Crystal record: Ti3Ni3SiGe2 (P-62m)

This crystal was modelled from TiCoSi (P-62m) by replacing 66.7% of the Si by Ge in an ordered pattern, then rearranging the Ge and Si atoms into a pattern of space group P-62m, then replacing Co by Ni.

We optimised the atoms and lattice with plane-wave PBE in VASP, keeping the symmetry. For comparison we relaxed it with the machine-learned potential PET-OMat-S and r2SCAN (our DFT code).

Computing times, on virtual CPUs of a shared Intel Xeon (Granite Rapids) server
Method | k-points | One run
PBE (VASP) | 6×6×9 | not given
r2SCAN (our DFT code) | 6×6×9 | 68 s on 1 CPU
PET-OMat-S | n/a | under 1 s on 1 CPU
One run is the wall time to compute the 9-atom cell from scratch, at fixed geometry with those k-points, plus any analysis of its bands, orbitals and charges, which differs between methods.

The density of states is a broadened average over interpolated bands, and can be 20% or more from the value at the Fermi level itself. The properties listed below are for a state with no moment on Ni.

Formation energy (eV/atom): PBE gives −0.708, PET-OMat-S gives −0.690, r2SCAN gives −0.733
Volume per atom (Å³): PBE gives 13.74, PET-OMat-S gives 13.67, r2SCAN gives 13.42
Bulk modulus (GPa): PET-OMat-S gives 158
Density of states at E_F (states/eV per atom): PBE gives 0.65, r2SCAN gives 0.63

It has no band gap in PBE, and the states at the Fermi level are mainly Ti d and Ni d.

At 0 K, PET-OMat-S finds no imaginary vibration in a supercell of 72 atoms.

{"space_group": "P-62m (No. 189)", "abc_angstrom": [6.235, 6.235, 3.671], "angles": [90, 90, 120], "sites": [["Ge", "2c", 0.3333, 0.6667, 0], ["Si", "1b", 0, 0, 0.5], ["Ti", "3g", 0, 0.4172, 0.5], ["Ni", "3f", 0, 0.7584, 0]]}